Relaxed structures: MnCoPt3Ni3

Biaxial strain was applied to MnCoPt3Ni3 in the (001) plane. Positive strain is tensile. The atoms and the rest of the lattice relaxed, so that the only stress is the imposed one.

MnCoPt3Ni3 (P-4m2), -0.75% biaxial strain in the (001) plane, spin-polarized, relaxed in LDA:
{"group": "P-4m2", "cell": {"a": 3.593, "c": 7.427}, "sites": [["Co", "1a", 0, 0, 0], ["Mn", "1d", 0, 0, 0.5], ["Ni", "1c", 0.5, 0.5, 0.5], ["Ni", "2g", 0, 0.5, 0.7441], ["Pt", "1b", 0.5, 0.5, 0], ["Pt", "2g", 0, 0.5, 0.2606]]}

MnCoPt3Ni3 (P-4m2), -1.5% biaxial strain in the (001) plane, spin-polarized, relaxed in LDA:
{"group": "P-4m2", "cell": {"a": 3.566, "c": 7.487}, "sites": [["Co", "1a", 0, 0, 0], ["Mn", "1d", 0, 0, 0.5], ["Ni", "1c", 0.5, 0.5, 0.5], ["Ni", "2g", 0, 0.5, 0.744], ["Pt", "1b", 0.5, 0.5, 0], ["Pt", "2g", 0, 0.5, 0.2605]]}

MnCoPt3Ni3 (P-4m2), -2.25% biaxial strain in the (001) plane, spin-polarized, relaxed in LDA:
{"group": "P-4m2", "cell": {"a": 3.539, "c": 7.547}, "sites": [["Co", "1a", 0, 0, 0], ["Mn", "1d", 0, 0, 0.5], ["Ni", "1c", 0.5, 0.5, 0.5], ["Ni", "2g", 0, 0.5, 0.7439], ["Pt", "1b", 0.5, 0.5, 0], ["Pt", "2g", 0, 0.5, 0.2606]]}

MnCoPt3Ni3 (P-4m2), -2.25% biaxial strain in the (001) plane, other dimensions held, spin-polarized, relaxed in LDA:
{"group": "P-4m2", "cell": {"a": 3.539, "c": 7.366}, "sites": [["Co", "1a", 0, 0, 0], ["Mn", "1d", 0, 0, 0.5], ["Ni", "1c", 0.5, 0.5, 0.5], ["Ni", "2g", 0, 0.5, 0.7428], ["Pt", "1b", 0.5, 0.5, 0], ["Pt", "2g", 0, 0.5, 0.2608]]}
